Relaxed structures: Mg2SSe

Films of Mg2SSe with (110) faces were cut to different thicknesses. Each has the bulk's composition, and bare surfaces. The in-plane lattice was held at the bulk's, and all atoms relaxed.

Mg2SSe (I-42d), relaxed in HSE06 (our DFT code):
{"group": "I-42d", "cell": {"a": 5.811, "c": 11.592}, "sites": [["Mg", "8d", 0.2337, 0.75, 0.625], ["S", "4b", 0, 0, 0.5], ["Se", "4a", 0, 0, 0]]}

Mg2SSe (I-42d), relaxed in PBEsol+D3(BJ) (our DFT code):
{"group": "I-42d", "cell": {"a": 5.739, "c": 11.443}, "sites": [["Mg", "8d", 0.2336, 0.75, 0.625], ["S", "4b", 0, 0, 0.5], ["Se", "4a", 0, 0, 0]]}

Mg2SSe (I-42d), relaxed in GAM (VASP):
{"group": "I-42d", "cell": {"a": 5.86, "c": 11.68}, "sites": [["Mg", "8d", 0.2314, 0.75, 0.625], ["S", "4b", 0, 0, 0.5], ["Se", "4a", 0, 0, 0]]}

The (110) surface of Mg2SSe (I-42d), 6.1 Å film, relaxed in HSE06 (our DFT code):
12
Lattice="7.1046 -0.0009 0 -2.351 6.7043 0 0 0 17.2336" pbc="T T F"
Se 2.382 3.357 6.37
S -2.295 6.657 6.584
Mg 2.189 0.926 6.838
Mg 4.62 4.319 6.915
Mg 6.097 0.796 8.614
S -1.078 3.283 8.617
Mg 1.291 4.038 8.619
Se 1.327 6.615 8.617
Mg 4.583 4.266 10.319
Mg 2.227 0.98 10.396
S 2.44 3.314 10.65
Se 4.75 6.696 10.864

The (110) surface of Mg2SSe (I-42d), 6.1 Å film, relaxed in PBEsol (VASP):
12
Lattice="7.0851 0 0 -2.3438 6.6862 0 0 0 17.2336" pbc="T T F"
Se 2.365 3.356 6.36
S -2.297 6.647 6.564
Mg 2.184 0.925 6.854
Mg 4.603 4.311 6.929
Mg 6.098 0.788 8.613
S -1.067 3.269 8.617
Mg 1.301 4.014 8.621
Se 1.338 6.587 8.617
Mg 4.566 4.26 10.305
Mg 2.22 0.976 10.38
S 2.423 3.312 10.67
Se 7.071 0.001 10.874

The (110) surface of Mg2SSe (I-42d), 6.1 Å film, relaxed in r2SCAN (our DFT code):
12
Lattice="7.1013 -0.0021 0 -2.3511 6.7008 0 0 0 17.2336" pbc="T T F"
Se 2.38 3.355 6.371
S -2.297 6.654 6.584
Mg 2.189 0.924 6.834
Mg 4.619 4.313 6.909
Mg 6.092 0.794 8.616
S -1.078 3.281 8.617
Mg 1.29 4.039 8.617
Se 1.323 6.612 8.617
Mg 4.583 4.263 10.325
Mg 2.227 0.978 10.4
S 2.438 3.314 10.65
Se 4.747 6.692 10.863

The (110) surface of Mg2SSe (I-42d), 6.1 Å film, relaxed in PBEsol+D3(BJ) (our DFT code):
12
Lattice="7.014 0.0007 0 -2.3196 6.6193 0 0 0 17.2336" pbc="T T F"
Se 2.326 3.334 6.35
S -2.286 6.589 6.549
Mg 2.173 0.91 6.841
Mg 4.564 4.261 6.919
Mg 6.048 0.774 8.613
S -1.056 3.236 8.617
Mg 1.298 3.966 8.621
Se 1.325 6.522 8.617
Mg 4.531 4.213 10.315
Mg 2.207 0.959 10.392
S 2.387 3.289 10.684
Se 6.984 0.013 10.884

The (110) surface of Mg2SSe (I-42d), 6.1 Å film, relaxed in GAM (VASP):
12
Lattice="7.1607 0.0021 0 -2.3668 6.7583 0 0 0 17.2336" pbc="T T F"
Se 2.412 3.384 6.346
S -2.289 6.701 6.614
Mg 2.208 0.932 6.797
Mg 4.667 4.361 6.887
Mg 6.132 0.829 8.612
S -1.098 3.319 8.617
Mg 1.276 4.077 8.622
Se 1.331 6.676 8.617
Mg 4.619 4.293 10.346
Mg 2.248 0.988 10.437
S 2.477 3.326 10.62
Se 4.796 6.745 10.888

The (110) surface of Mg2SSe (I-42d), 8.2 Å film, relaxed in HSE06 (our DFT code):
16
Lattice="7.1046 -0.0009 0 -2.351 6.7043 0 0 0 19.2834" pbc="T T F"
Se 2.392 3.352 6.388
S -2.308 6.667 6.495
Mg 2.147 0.937 6.928
Mg 4.578 4.372 7.035
Mg 6.029 0.842 8.44
Mg 1.255 4.062 8.549
S -1.098 3.298 8.67
Se 1.291 6.637 8.686
S 2.454 3.297 10.614
Se -2.261 6.637 10.597
Mg 4.807 4.062 10.734
Mg 2.477 0.843 10.844
Mg 1.026 4.372 12.249
Mg 5.699 0.937 12.356
S 1.245 6.667 12.788
Se -1.161 3.352 12.895

The (110) surface of Mg2SSe (I-42d), 8.2 Å film, relaxed in PBEsol (VASP):
16
Lattice="7.0851 0 0 -2.3438 6.6862 0 0 0 19.2834" pbc="T T F"
Se 2.38 3.346 6.378
S -2.308 6.656 6.472
Mg 2.135 0.936 6.964
Mg 4.555 4.372 7.068
Mg 6.018 0.84 8.427
Mg 1.26 4.042 8.545
S -1.088 3.285 8.681
Se 1.298 6.61 8.711
S 2.455 3.285 10.603
Se -2.244 6.61 10.572
Mg 4.802 4.042 10.738
Mg 2.475 0.84 10.857
Mg 1.012 4.372 12.216
Mg 5.678 0.936 12.319
S 1.235 6.656 12.811
Se -1.162 3.346 12.905

The (110) surface of Mg2SSe (I-42d), 8.2 Å film, relaxed in r2SCAN (our DFT code):
16
Lattice="7.1013 -0.0021 0 -2.3511 6.7008 0 0 0 19.2834" pbc="T T F"
Se 2.388 3.351 6.39
S -2.309 6.665 6.497
Mg 2.148 0.936 6.92
Mg 4.578 4.365 7.026
Mg 6.026 0.839 8.445
Mg 1.254 4.062 8.55
S -1.099 3.296 8.669
Se 1.288 6.634 8.683
S 2.452 3.295 10.614
Se -2.262 6.635 10.601
Mg 4.804 4.061 10.733
Mg 2.476 0.84 10.838
Mg 1.027 4.366 12.257
Mg 5.699 0.935 12.363
S 1.241 6.664 12.786
Se -1.162 3.352 12.894

The (110) surface of Mg2SSe (I-42d), 8.2 Å film, relaxed in PBEsol+D3(BJ) (our DFT code):
16
Lattice="7.014 0.0007 0 -2.3196 6.6193 0 0 0 19.2834" pbc="T T F"
Se 2.344 3.321 6.373
S -2.293 6.597 6.462
Mg 2.124 0.921 6.968
Mg 4.513 4.325 7.071
Mg 5.961 0.83 8.425
Mg 1.253 3.998 8.547
S -1.077 3.253 8.692
Se 1.285 6.545 8.727
S 2.43 3.254 10.592
Se -2.222 6.544 10.556
Mg 4.76 3.998 10.736
Mg 2.454 0.83 10.858
Mg 1.006 4.325 12.212
Mg 5.631 0.921 12.316
S 1.214 6.597 12.822
Se -1.163 3.32 12.91

The (110) surface of Mg2SSe (I-42d), 8.2 Å film, relaxed in GAM (VASP):
16
Lattice="7.1607 0.0021 0 -2.3668 6.7583 0 0 0 19.2834" pbc="T T F"
Se 2.414 3.383 6.37
S -2.305 6.706 6.512
Mg 2.169 0.938 6.855
Mg 4.639 4.399 6.975
Mg 6.07 0.862 8.425
S -1.117 3.327 8.642
Mg 1.249 4.102 8.551
Se 1.293 6.703 8.651
S 2.464 3.328 10.641
Se -2.287 6.702 10.632
Mg 4.829 4.103 10.732
Mg 2.49 0.861 10.859
Mg 1.059 4.398 12.309
Mg 5.749 0.939 12.428
S 1.275 6.707 12.772
Se -1.166 3.382 12.914

The (110) surface of Mg2SSe (I-42d), 10.2 Å film, relaxed in HSE06 (our DFT code):
20
Lattice="7.1046 -0.0009 0 -2.351 6.7043 0 0 0 21.3331" pbc="T T F"
Se 2.354 3.378 6.411
S -2.331 6.689 6.509
Mg 2.131 0.954 6.893
Mg 4.565 4.381 6.978
Mg 6.032 0.847 8.486
S -1.11 3.307 8.607
Mg 1.243 4.068 8.609
Se 1.289 6.641 8.632
Mg 4.78 4.089 10.604
Mg 2.476 0.84 10.729
S 2.434 3.311 10.667
Se -2.304 6.671 10.667
Se -1.087 3.29 12.701
Mg 1.326 4.185 12.724
S 1.265 6.657 12.726
Mg 5.95 0.731 12.847
Mg 2.129 0.947 14.356
Mg 4.559 4.377 14.441
S -2.33 6.691 14.824
Se 2.345 3.365 14.922

The (110) surface of Mg2SSe (I-42d), 10.2 Å film, relaxed in PBEsol (VASP):
20
Lattice="7.0851 0 0 -2.3438 6.6862 0 0 0 21.3331" pbc="T T F"
Se 2.335 3.376 6.404
S -2.336 6.681 6.494
Mg 2.119 0.955 6.919
Mg 4.54 4.379 7.004
Mg 6.025 0.843 8.487
S -1.101 3.296 8.612
Mg 1.248 4.047 8.613
Se 1.296 6.615 8.641
Mg 4.774 4.074 10.603
Mg 2.476 0.834 10.73
S 2.433 3.299 10.667
Se -2.293 6.651 10.667
Se -1.072 3.275 12.692
Mg 1.334 4.17 12.72
S 1.267 6.635 12.721
Mg 5.939 0.722 12.846
Mg 2.11 0.953 14.329
Mg 4.541 4.37 14.414
S -2.336 6.681 14.84
Se 2.328 3.366 14.929

The (110) surface of Mg2SSe (I-42d), 10.2 Å film, relaxed in r2SCAN (our DFT code):
20
Lattice="7.1013 -0.0021 0 -2.3511 6.7008 0 0 0 21.3331" pbc="T T F"
Se 2.352 3.374 6.413
S -2.332 6.685 6.51
Mg 2.133 0.951 6.889
Mg 4.564 4.374 6.971
Mg 6.028 0.843 8.489
S -1.11 3.305 8.608
Mg 1.242 4.068 8.609
Se 1.286 6.638 8.633
Mg 4.777 4.088 10.604
Mg 2.473 0.839 10.729
S 2.431 3.31 10.667
Se -2.305 6.668 10.667
Se -1.089 3.289 12.7
Mg 1.322 4.181 12.724
S 1.264 6.653 12.725
Mg 5.948 0.731 12.844
Mg 2.132 0.945 14.362
Mg 4.558 4.371 14.444
S -2.33 6.688 14.823
Se 2.344 3.363 14.92

The (110) surface of Mg2SSe (I-42d), 10.2 Å film, relaxed in PBEsol+D3(BJ) (our DFT code):
20
Lattice="7.014 0.0007 0 -2.3196 6.6193 0 0 0 21.3331" pbc="T T F"
Se 2.295 3.353 6.408
S 7.011 0.004 6.494
Mg 2.11 0.94 6.926
Mg 4.499 4.33 7.008
Mg 5.971 0.831 8.5
S -1.09 3.263 8.625
Mg 1.241 4.003 8.626
Se 1.284 6.549 8.661
Mg 4.727 4.034 10.601
Mg 2.452 0.824 10.732
S 2.408 3.267 10.667
Se -2.272 6.586 10.667
Se -1.061 3.242 12.672
Mg 1.328 4.125 12.707
S 1.254 6.569 12.708
Mg 5.885 0.71 12.834
Mg 2.096 0.942 14.325
Mg 4.506 4.318 14.407
S 7.01 0.003 14.839
Se 2.289 3.345 14.925

The (110) surface of Mg2SSe (I-42d), 10.2 Å film, relaxed in GAM (VASP):
20
Lattice="7.1607 0.0021 0 -2.3668 6.7583 0 0 0 21.3331" pbc="T T F"
Se 2.384 3.406 6.38
S -2.328 6.725 6.507
Mg 2.148 0.957 6.823
Mg 4.626 4.41 6.921
Mg 6.074 0.864 8.454
S -1.123 3.336 8.582
Mg 1.242 4.11 8.598
Se 1.291 6.709 8.605
Mg 4.808 4.123 10.593
Mg 2.494 0.859 10.74
S 2.449 3.343 10.667
Se -2.326 6.729 10.667
Se -1.11 3.323 12.729
Mg 1.326 4.229 12.735
S 1.275 6.716 12.751
Mg 5.988 0.742 12.879
Mg 2.163 0.936 14.412
Mg 4.602 4.417 14.51
S -2.322 6.732 14.826
Se 2.368 3.383 14.953

The (110) surface of Mg2SSe (I-42d), 12.3 Å film, relaxed in HSE06 (our DFT code):
24
Lattice="7.1046 -0.0009 0 -2.351 6.7043 0 0 0 23.3828" pbc="T T F"
Se 2.348 3.38 6.39
S -2.339 6.693 6.505
Mg 2.119 0.962 6.915
Mg 4.548 4.389 6.993
Mg 6.01 0.858 8.466
S -1.124 3.315 8.622
Mg 1.225 4.082 8.573
Se 1.271 6.653 8.664
S 2.431 3.312 10.614
Mg 4.774 4.087 10.64
Se -2.298 6.666 10.627
Mg 2.464 0.853 10.787
Mg 1.289 4.205 12.596
Mg 5.95 0.735 12.743
Se -1.122 3.313 12.755
S 1.255 6.665 12.769
Se 2.447 3.301 14.719
Mg 2.401 0.73 14.81
S -2.299 6.667 14.761
Mg 4.834 4.21 14.916
Mg 5.724 1.037 16.39
Mg 0.943 4.315 16.468
S -1.163 3.341 16.878
Se 3.523 0.028 16.993

The (110) surface of Mg2SSe (I-42d), 12.3 Å film, relaxed in PBEsol (VASP):
24
Lattice="7.0851 0 0 -2.3438 6.6862 0 0 0 23.3828" pbc="T T F"
Se 2.331 3.377 6.385
S -2.343 6.685 6.491
Mg 2.106 0.964 6.95
Mg 4.521 4.389 7.029
Mg 5.998 0.857 8.464
S -1.116 3.305 8.637
Mg 1.227 4.064 8.575
Se 1.277 6.628 8.684
S 2.43 3.3 10.609
Se -2.286 6.644 10.619
Mg 4.768 4.071 10.65
Mg 2.463 0.848 10.798
Mg 1.291 4.191 12.585
Mg 5.94 0.728 12.733
Se -1.114 3.301 12.764
S 1.258 6.643 12.774
Se 2.449 3.285 14.698
S -2.288 6.648 14.746
Mg 2.399 0.721 14.808
Mg 4.827 4.2 14.918
Mg 5.693 1.046 16.354
Mg 0.934 4.308 16.432
S -1.171 3.342 16.892
Se 3.503 0.034 16.998

The (110) surface of Mg2SSe (I-42d), 12.3 Å film, relaxed in r2SCAN (our DFT code):
24
Lattice="7.1013 -0.0021 0 -2.3511 6.7008 0 0 0 23.3828" pbc="T T F"
Se 2.346 3.377 6.393
S -2.339 6.69 6.508
Mg 2.121 0.96 6.911
Mg 4.548 4.381 6.986
Mg 6.007 0.854 8.472
S -1.124 3.313 8.623
Mg 1.224 4.082 8.573
Se 1.269 6.65 8.665
S 2.428 3.311 10.615
Mg 4.771 4.086 10.64
Se -2.299 6.663 10.631
Mg 2.461 0.851 10.785
Mg 1.286 4.202 12.598
Mg 5.946 0.736 12.743
Se -1.123 3.313 12.752
S 1.252 6.662 12.768
Se 2.444 3.299 14.717
Mg 2.4 0.732 14.809
S -2.299 6.663 14.76
Mg 4.831 4.205 14.911
Mg 5.723 1.031 16.397
Mg 0.946 4.311 16.472
S -1.164 3.339 16.875
Se 3.521 0.026 16.99

The (110) surface of Mg2SSe (I-42d), 12.3 Å film, relaxed in PBEsol+D3(BJ) (our DFT code):
24
Lattice="7.014 0.0007 0 -2.3196 6.6193 0 0 0 23.3828" pbc="T T F"
Se 2.293 3.353 6.396
S 7.006 0.007 6.501
Mg 2.097 0.949 6.971
Mg 4.48 4.34 7.047
Mg 5.944 0.845 8.485
Mg 1.219 4.021 8.592
S -1.106 3.272 8.663
Se 1.265 6.563 8.719
S 2.405 3.268 10.612
Se -2.262 6.578 10.624
Mg 4.722 4.03 10.662
Mg 2.437 0.841 10.813
Mg 1.277 4.151 12.57
Mg 5.882 0.72 12.721
Se -1.103 3.268 12.758
S 1.245 6.578 12.771
Se 2.424 3.253 14.664
S -2.265 6.581 14.719
Mg 2.379 0.711 14.791
Mg 4.784 4.154 14.898
Mg 5.64 1.03 16.336
Mg 0.937 4.259 16.412
S 5.846 3.317 16.881
Se 3.453 0.043 16.986

The (110) surface of Mg2SSe (I-42d), 12.3 Å film, relaxed in GAM (VASP):
24
Lattice="7.1607 0.0021 0 -2.3668 6.7583 0 0 0 23.3828" pbc="T T F"
Se 2.374 3.408 6.348
S -2.34 6.728 6.496
Mg 2.132 0.963 6.827
Mg 4.608 4.416 6.918
Mg 6.054 0.875 8.43
S -1.134 3.342 8.576
Mg 1.229 4.121 8.555
Se 1.273 6.72 8.617
S 2.448 3.344 10.611
Mg 4.808 4.12 10.611
Se -2.32 6.724 10.631
Mg 2.485 0.868 10.783
Mg 1.302 4.247 12.6
Mg 5.991 0.741 12.772
Se -1.136 3.345 12.752
S 1.265 6.724 12.772
Mg 2.412 0.742 14.828
Se 2.457 3.341 14.766
S -2.318 6.721 14.806
Mg 4.871 4.254 14.953
Mg 5.791 1.037 16.465
Mg 0.949 4.342 16.556
S -1.157 3.349 16.887
Se 3.557 0.028 17.035
